Crystal record: Sr3Hf3Al2C2 (P-4m2)

This crystal was modelled from Ba3Hf3Al2N2 (P-4m2; itself made from La3AlN by substitution) by replacing N by C, then replacing Ba by Sr.

Structure relaxed by PBE in the program VASP. Also run on that structure: r2SCAN (VASP). Relaxed separately: the machine-learned potential PET-OMat-S.

Computing times, on virtual CPUs of a shared server
Method | k-points | One run
PBE (VASP) | 7×7×3 | 4.3 min on 1 CPU
r2SCAN (VASP) | 7×7×3 | 5.6 min on 1 CPU
PET-OMat-S | n/a | under 1 s on 1 CPU
One run is the wall time to compute the 10-atom cell from scratch, at fixed geometry with those k-points, plus any analysis of its bands, orbitals and charges, which differs between methods.

A machine-learned potential finds that this structure, once disturbed, distorts and gains at least 43 meV per atom. The density of states is a broadened average over interpolated bands, and can be 20% or more from the value at the Fermi level itself. The formation energy's elemental references include diamond-cubic C.

Property | PBE | PET-OMat-S | r2SCAN
Formation energy (eV/atom) | 0.098 | 0.104 | n/a
Volume per atom (Å³) | 22.85 | 22.88 | n/a
Density of states at E_F (states/eV per atom) | 0.39 | n/a | 0.31

It has no band gap in PBE.

At 0 K, PET-OMat-S finds it unstable, with imaginary vibration at the zone centre (down to 286i cm⁻¹). In PBE it is unstable against its elements.

The crystal is tetragonal (P-4m2). Its primitive cell in POSCAR format:
Sr3Hf3Al2C2
1.0
4.791 0 0
0 4.791 0
0 0 9.9529
C Al Sr Hf
2 2 3 3
Direct
0.5 0.5 0.2834
0.5 0.5 0.7166
0 0 0
0 0 0.5
0 0.5 0.2364
0.5 0.5 0
0.5 0 0.7636
0.5 0 0.2835
0 0.5 0.7165
0.5 0.5 0.5